Relaxed structures: TiNbN2

In TiNbN2, every Nb atom was replaced by Mo, Ta or W. Each began in the structure of TiNbN2, and the atoms and the lattice relaxed within its symmetry.

TiTaN2 (P4/mmm), unstable to distortion according to a learned potential, relaxed in PBEsol (Quantum ESPRESSO):
{"group": "P4/mmm", "cell": {"a": 3.044, "c": 4.283}, "sites": [["N", "1b", 0, 0, 0.5], ["N", "1c", 0.5, 0.5, 0], ["Ta", "1a", 0, 0, 0], ["Ti", "1d", 0.5, 0.5, 0.5]]}

TiWN2 (P4/mmm), unstable to distortion according to a learned potential, relaxed in PBEsol (Quantum ESPRESSO):
{"group": "P4/mmm", "cell": {"a": 3.01, "c": 4.25}, "sites": [["N", "1b", 0, 0, 0.5], ["N", "1c", 0.5, 0.5, 0], ["Ti", "1d", 0.5, 0.5, 0.5], ["W", "1a", 0, 0, 0]]}

TiWN2 (P4/mmm), held on the lattice of TiNbN2, relaxed in PBEsol (Quantum ESPRESSO):
{"group": "P4/mmm", "cell": {"a": 3.046, "c": 4.292}, "sites": [["N", "1b", 0, 0, 0.5], ["N", "1c", 0.5, 0.5, 0], ["Ti", "1d", 0.5, 0.5, 0.5], ["W", "1a", 0, 0, 0]]}
